Relaxed structures: Pb4SeTe3

In Pb4SeTe3, one Pb atom in 16 (site 2 of 3) was replaced by Ga, Sb or Bi. All runs used one cell of 32 atoms, in which the atoms and the lattice relaxed.

Pb4SeTe3 (Pmmm), relaxed in optB88-vdW (CP2K):
{"group": "Pmmm", "cell": {"a": 4.632, "b": 6.569, "c": 9.27}, "sites": [["Pb", "1b", 0.5, 0, 0], ["Pb", "1d", 0.5, 0, 0.5], ["Pb", "2r", 0, 0.5, 0.2625], ["Se", "1h", 0.5, 0.5, 0.5], ["Te", "1f", 0.5, 0.5, 0], ["Te", "2q", 0, 0, 0.2505]]}

Ga substituting for Pb (site 2 of 3) in Pb4SeTe3 (Pmmm), 1 in 16, relaxed in r2SCAN (our DFT code):
{"group": "Fmmm", "cell": {"a": 12.902, "b": 18.08, "c": 18.134}, "sites": [["Ga", "4b", 0, 0, 0.5], ["Pb", "4a", 0, 0, 0], ["Pb", "8c", 0, 0.25, 0.25], ["Pb", "8h", 0, 0.2494, 0.5], ["Pb", "8i", 0, 0, 0.2506], ["Pb", "32p", 0.2495, 0.1242, 0.3822], ["Se", "8e", 0.25, 0.25, 0], ["Se", "8g", 0.2471, 0, 0], ["Te", "8d", 0.25, 0, 0.25], ["Te", "8f", 0.25, 0.25, 0.25], ["Te", "16m", 0, 0.1217, 0.3785], ["Te", "16m", 0, 0.1252, 0.125]]}

Ga substituting for Pb (site 2 of 3) in Pb4SeTe3 (Pmmm), 1 in 16, relaxed in PBEsol (our DFT code):
{"group": "Fmmm", "cell": {"a": 12.7, "b": 17.857, "c": 17.888}, "sites": [["Ga", "4b", 0, 0, 0.5], ["Pb", "4a", 0, 0, 0], ["Pb", "8c", 0, 0.25, 0.25], ["Pb", "8h", 0, 0.249, 0.5], ["Pb", "8i", 0, 0, 0.251], ["Pb", "32p", 0.2491, 0.1243, 0.3822], ["Se", "8e", 0.25, 0.25, 0], ["Se", "8g", 0.2481, 0, 0], ["Te", "8d", 0.25, 0, 0.25], ["Te", "8f", 0.25, 0.25, 0.25], ["Te", "16m", 0, 0.1222, 0.3779], ["Te", "16m", 0, 0.1251, 0.1251]]}

Ga substituting for Pb (site 2 of 3) in Pb4SeTe3 (Pmmm), 1 in 16, relaxed in HSE06 (our DFT code):
{"group": "Fmmm", "cell": {"a": 12.857, "b": 18.015, "c": 18.078}, "sites": [["Ga", "4b", 0, 0, 0.5], ["Pb", "4a", 0, 0, 0], ["Pb", "8c", 0, 0.25, 0.25], ["Pb", "8h", 0, 0.2494, 0.5], ["Pb", "8i", 0, 0, 0.2504], ["Pb", "32p", 0.2496, 0.1243, 0.3821], ["Se", "8e", 0.25, 0.25, 0], ["Se", "8g", 0.2472, 0, 0], ["Te", "8d", 0.25, 0, 0.25], ["Te", "8f", 0.25, 0.25, 0.25], ["Te", "16m", 0, 0.1216, 0.3784], ["Te", "16m", 0, 0.1252, 0.125]]}

Ga substituting for Pb (site 2 of 3) in Pb4SeTe3 (Pmmm), 1 in 16, relaxed in optB88-vdW (CP2K):
{"group": "Fmmm", "cell": {"a": 13.098, "b": 18.403, "c": 18.436}, "sites": [["Ga", "4b", 0, 0, 0.5], ["Pb", "4a", 0, 0, 0], ["Pb", "8c", 0, 0.25, 0.25], ["Pb", "8h", 0, 0.2491, 0.5], ["Pb", "8i", 0, 0, 0.251], ["Pb", "32p", 0.2491, 0.1243, 0.3821], ["Se", "8e", 0.25, 0.25, 0], ["Se", "8g", 0.2461, 0, 0], ["Te", "8d", 0.25, 0, 0.25], ["Te", "8f", 0.25, 0.25, 0.25], ["Te", "16m", 0, 0.1227, 0.3774], ["Te", "16m", 0, 0.1252, 0.125]]}

Sb substituting for Pb (site 2 of 3) in Pb4SeTe3 (Pmmm), 1 in 16, relaxed in r2SCAN (our DFT code):
{"group": "Fmmm", "cell": {"a": 12.897, "b": 18.187, "c": 18.195}, "sites": [["Pb", "4a", 0, 0, 0], ["Pb", "8c", 0, 0.25, 0.25], ["Pb", "8h", 0, 0.2498, 0], ["Pb", "8i", 0, 0, 0.2496], ["Pb", "32p", 0.2497, 0.1253, 0.3814], ["Sb", "4b", 0, 0, 0.5], ["Se", "8e", 0.25, 0.25, 0], ["Se", "8g", 0.2356, 0, 0.5], ["Te", "8d", 0.25, 0, 0.25], ["Te", "8f", 0.25, 0.25, 0.25], ["Te", "16m", 0, 0.122, 0.3781], ["Te", "16m", 0, 0.1248, 0.1244]]}

Sb substituting for Pb (site 2 of 3) in Pb4SeTe3 (Pmmm), 1 in 16, relaxed in PBEsol (our DFT code):
{"group": "Fmmm", "cell": {"a": 12.72, "b": 17.947, "c": 17.951}, "sites": [["Pb", "4a", 0, 0, 0], ["Pb", "8c", 0, 0.25, 0.25], ["Pb", "8h", 0, 0.2498, 0], ["Pb", "8i", 0, 0, 0.2496], ["Pb", "32p", 0.2499, 0.1253, 0.3814], ["Sb", "4b", 0, 0, 0.5], ["Se", "8e", 0.25, 0.25, 0], ["Se", "8g", 0.2364, 0, 0.5], ["Te", "8d", 0.25, 0, 0.25], ["Te", "8f", 0.25, 0.25, 0.25], ["Te", "16m", 0, 0.1219, 0.378], ["Te", "16m", 0, 0.1249, 0.1247]]}

Sb substituting for Pb (site 2 of 3) in Pb4SeTe3 (Pmmm), 1 in 16, relaxed in HSE06 (our DFT code):
{"group": "Fmmm", "cell": {"a": 12.848, "b": 18.12, "c": 18.134}, "sites": [["Pb", "4a", 0, 0, 0], ["Pb", "8c", 0, 0.25, 0.25], ["Pb", "8h", 0, 0.2498, 0], ["Pb", "8i", 0, 0, 0.2496], ["Pb", "32p", 0.2496, 0.1252, 0.3813], ["Sb", "4b", 0, 0, 0.5], ["Se", "8e", 0.25, 0.25, 0], ["Se", "8g", 0.234, 0, 0.5], ["Te", "8d", 0.25, 0, 0.25], ["Te", "8f", 0.25, 0.25, 0.25], ["Te", "16m", 0, 0.1217, 0.3782], ["Te", "16m", 0, 0.1248, 0.1245]]}

Sb substituting for Pb (site 2 of 3) in Pb4SeTe3 (Pmmm), 1 in 16, relaxed in optB88-vdW (CP2K):
{"group": "Fmmm", "cell": {"a": 13.114, "b": 18.493, "c": 18.497}, "sites": [["Pb", "4a", 0, 0, 0], ["Pb", "8c", 0, 0.25, 0.25], ["Pb", "8h", 0, 0.2499, 0], ["Pb", "8i", 0, 0, 0.2497], ["Pb", "32p", 0.2498, 0.1253, 0.3813], ["Sb", "4b", 0, 0, 0.5], ["Se", "8e", 0.25, 0.25, 0], ["Se", "8g", 0.2369, 0, 0.5], ["Te", "8d", 0.25, 0, 0.25], ["Te", "8f", 0.25, 0.25, 0.25], ["Te", "16m", 0, 0.1221, 0.378], ["Te", "16m", 0, 0.1248, 0.1246]]}

Bi substituting for Pb (site 2 of 3) in Pb4SeTe3 (Pmmm), 1 in 16, relaxed in r2SCAN (our DFT code):
{"group": "Fmmm", "cell": {"a": 12.906, "b": 18.222, "c": 18.227}, "sites": [["Bi", "4b", 0, 0, 0.5], ["Pb", "4a", 0, 0, 0], ["Pb", "8c", 0, 0.25, 0.25], ["Pb", "8h", 0, 0.2495, 0], ["Pb", "8i", 0, 0, 0.2492], ["Pb", "32p", 0.2499, 0.1255, 0.1188], ["Se", "8e", 0.25, 0.25, 0], ["Se", "8g", 0.24, 0, 0.5], ["Te", "8d", 0.25, 0, 0.25], ["Te", "8f", 0.25, 0.25, 0.25], ["Te", "16m", 0, 0.1234, 0.3767], ["Te", "16m", 0, 0.1249, 0.1245]]}

Bi substituting for Pb (site 2 of 3) in Pb4SeTe3 (Pmmm), 1 in 16, relaxed in PBEsol (our DFT code):
{"group": "Fmmm", "cell": {"a": 12.73, "b": 17.98, "c": 17.981}, "sites": [["Bi", "4b", 0, 0, 0.5], ["Pb", "4a", 0, 0, 0], ["Pb", "8c", 0, 0.25, 0.25], ["Pb", "8h", 0, 0.2495, 0], ["Pb", "8i", 0, 0, 0.2493], ["Pb", "32p", 0.2497, 0.1254, 0.1187], ["Se", "8e", 0.25, 0.25, 0], ["Se", "8g", 0.2412, 0, 0.5], ["Te", "8d", 0.25, 0, 0.25], ["Te", "8f", 0.25, 0.25, 0.25], ["Te", "16m", 0, 0.1234, 0.3764], ["Te", "16m", 0, 0.125, 0.1248]]}

Bi substituting for Pb (site 2 of 3) in Pb4SeTe3 (Pmmm), 1 in 16, relaxed in HSE06 (our DFT code):
{"group": "Fmmm", "cell": {"a": 12.857, "b": 18.154, "c": 18.166}, "sites": [["Bi", "4b", 0, 0, 0.5], ["Pb", "4a", 0, 0, 0], ["Pb", "8c", 0, 0.25, 0.25], ["Pb", "8h", 0, 0.2495, 0], ["Pb", "8i", 0, 0, 0.2493], ["Pb", "32p", 0.2499, 0.1254, 0.1189], ["Se", "8e", 0.25, 0.25, 0], ["Se", "8g", 0.2393, 0, 0.5], ["Te", "8d", 0.25, 0, 0.25], ["Te", "8f", 0.25, 0.25, 0.25], ["Te", "16m", 0, 0.1232, 0.3768], ["Te", "16m", 0, 0.1249, 0.1246]]}

Bi substituting for Pb (site 2 of 3) in Pb4SeTe3 (Pmmm), 1 in 16, relaxed in optB88-vdW (CP2K):
{"group": "Fmmm", "cell": {"a": 13.124, "b": 18.524, "c": 18.527}, "sites": [["Bi", "4b", 0, 0, 0.5], ["Pb", "4a", 0, 0, 0], ["Pb", "8c", 0, 0.25, 0.25], ["Pb", "8h", 0, 0.2496, 0], ["Pb", "8i", 0, 0, 0.2493], ["Pb", "32p", 0.2499, 0.1254, 0.1189], ["Se", "8e", 0.25, 0.25, 0], ["Se", "8g", 0.2402, 0, 0.5], ["Te", "8d", 0.25, 0, 0.25], ["Te", "8f", 0.25, 0.25, 0.25], ["Te", "16m", 0, 0.1233, 0.3768], ["Te", "16m", 0, 0.1249, 0.1246]]}
